Crystal record: Na2Mn3Te3O16 (C2)

The starting structure is that of Ag2Te3Mo3O16 (C2), with Mo replaced by Mn, and Ag replaced by Na.

Method
VASP relaxed the atoms and the lattice in PBE+U, with PBE PAW potentials (O, Na_pv, Mn_pv, Te), a 520 eV cutoff, Gaussian smearing of 0.05 eV, U = 3.9 eV on Mn d and 4×4×5 k-points along the computed cell's own vectors. r2SCAN was run once at that geometry, with no U, from the same starting spins. The spins are collinear and spin–orbit coupling is left out, so no moment has an orbital part. An atom's moment is the part within a sphere round it, so the atoms' moments needn't add up to the cell's. In a test, such moments on V to Ni lay typically 0.2 to 0.4 μB from measured ordered moments. In a test, a search of spin orders like the one below ended with antiparallel spins for three in four known antiferromagnets, and with parallel ones for seven in eight ferromagnets.

Computing times, on virtual CPUs of a shared server
Method | k-points | Work | Runs | Total CPU time
PBE+U (VASP) | 4×4×5 | 1 cell of 24 atoms, relaxed | 5 | 4.7 h
r2SCAN (VASP) | 4×4×5 | 1 cell of 24 atoms, fixed geometry | 1 | 1.9 h
A total includes any relaxation, mostly from another method's geometry, and further runs for band edges, spin states, other properties or references, whose cells and meshes can differ.

The atoms moved far, or the cell changed much in shape, as it relaxed. So its bonds may not be those of the starting structure. The PBE+U formation energy is against the pure elements, each relaxed by the same method but with no U on Mn. It includes the fitted corrections of Wang et al. (2021) that the Materials Project uses: −0.687 eV for each O and −1.668 eV for each Mn. In a test on known compounds, such values lay typically 0.05 eV per atom from measured enthalpies, and over 0.18 in one case of ten. It doesn't show whether the crystal is stable against other compounds.

Structure
The crystal is monoclinic (C2). Its 24-atom cell in fractional coordinates:
a, b, c = 7.462, 7.462, 7.257 Å; α, β, γ = 115.92°, 115.92°, 102.11°
O 0.4792 0.9212 0.6857
O 0.0788 0.5208 0.3143
O 0.4128 0.6458 0.791
O 0.3542 0.5872 0.209
O 0.5623 0.9868 0.2921
O 0.0132 0.4377 0.7079
O 0.1876 0.8987 0.851
O 0.1013 0.8124 0.149
O 0.8532 0.7166 0.3818
O 0.2834 0.1468 0.6182
O 0.621 0.3034 0.1854
O 0.6966 0.379 0.8146
O 0.7348 0.6983 0.6669
O 0.3017 0.2652 0.3331
O 0.9613 0.1666 0.8635
O 0.8334 0.0387 0.1365
Na 0.9363 0.0637 0.5
Na 0.5131 0.4869 0
Mn 0.9242 0.5734 0.5238
Mn 0.4266 0.0758 0.4762
Mn 0.0017 0.9983 0
Te 0.4062 0.5938 0.5
Te 0.5187 0.9889 0.0142
Te 0.0111 0.4813 0.9858

Spin moments in μB, in the same order of atoms:
PBE+U: −0.02 −0.02 0.02 0.02 −0.03 −0.03 −0.09 −0.09 −0.72 −0.72 −0.02 −0.02 −0.09 −0.09 −0.08 −0.08 0.00 0.00 3.81 3.81 3.47 0.03 0.03 0.03
r2SCAN: 0.01 0.01 0.03 0.03 0.01 0.01 −0.05 −0.05 −0.72 −0.72 0.01 0.01 −0.04 −0.04 −0.01 −0.01 0.00 0.00 3.64 3.64 3.14 0.04 0.03 0.03

Results
Property | Method and value
Net spin moment of the 24-atom cell | PBE+U gives 9.00 μB, r2SCAN gives 9.00 μB
Formation energy | PBE+U gives −1.514 eV/atom
Volume | PBE+U gives 11.83 Å³ per atom

In PBE+U the state given has antiparallel spins that don't cancel, and a gap at the computed k-points. Its spins started with sizes of 5 μB on Mn. The crystal was first relaxed from a start with parallel spins, and two other patterns of signs were then tried at that geometry. The first state is the one given. The nearest other had antiparallel spins that don't cancel, with a net moment of 3.00 μB for this cell, and lay 30 meV per atom of Mn above it. An order that wasn't tried may lie lower. The relaxation kept the symmetry of the atoms and their starting spins. Any distortions of under 0.02 Å were then averaged out.